Crystal record: LiOsCl6 (P-1)

This crystal was derived from LiRuF6 (R-3) by replacing F by Cl, then replacing Ru by Os.

Our DFT code relaxed the cell in PBEsol, with our DFT code's soft PAW datasets, plane waves to 420 eV, Gaussian smearing of 0.02 eV. That geometry also served for the hybrid HSE06 (VASP). A copy was also relaxed with the machine-learned potential PET-OMat-S.

Computing times, on virtual CPUs of a shared AMD EPYC server
Method | k-points | One run
PBEsol (our DFT code) | 4×4×3 | 94 s on 1 CPU
r2SCAN (our DFT code) | 4×4×3 | 39 s on 2 CPUs
M08-SO (VASP) | 3×2×2 | not given
HSE06 (VASP) | 3×2×2 | not given
PET-OMat-S | n/a | under 1 s on 1 CPU
One run is the wall time to compute the 16-atom cell from scratch, at fixed geometry with those k-points, plus any analysis of its bands, orbitals and charges, which differs between methods.

The relaxed crystal lies within 0.1 Å of the higher symmetry R-3. In a test of crystals so near a higher symmetry, about one in twenty had stopped over 1 meV per atom short of its minimum. Spin-orbit coupling is left out of the properties listed below, though the crystal holds Os. Bulk LiOsCl6 was computed with one antiparallel order, which can lower its symmetry. At its relaxed geometry under PBEsol, the parallel order ends about 85 meV per magnetic atom higher, and no other order was tried.

The crystal is triclinic (P-1). Its 16-atom cell in fractional coordinates:
a, b, c = 6.069, 6.501, 8.831 Å; α, β, γ = 84.38°, 90.26°, 90°
Li 0 0 0
Li 0.5 0.5 0.5
Cl 0.1497 0.3168 0.4215
Cl 0.8503 0.6832 0.5785
Cl 0.6906 0.1565 0.584
Cl 0.3094 0.8435 0.416
Cl 0.1617 0.0055 0.7351
Cl 0.8383 0.9945 0.2649
Cl 0.6497 0.8168 0.9215
Cl 0.3503 0.1832 0.0785
Cl 0.1906 0.6565 0.084
Cl 0.8094 0.3435 0.916
Cl 0.6617 0.5055 0.2351
Cl 0.3383 0.4945 0.7649
Os 0 0 0.5
Os 0.5 0.5 0

At 0 K, PBEsol finds no imaginary vibration at the zone centre.

Property | PBEsol | HSE06 | PET-OMat-S
Band gap (eV) | 0.28 | 1.82 | n/a
Formation energy (eV/atom) | −0.805 | n/a | −0.936
Volume per atom (Å³) | 21.67 | n/a | 24.32
Bulk modulus (GPa) | 18 | n/a | 13
Shear modulus (GPa) | 11 | n/a | 7

M08-SO typically makes a semiconductor's gap 1.7 eV too wide. The hybrid M08-SO in the program VASP disagrees on the band gap, giving 4.98 eV.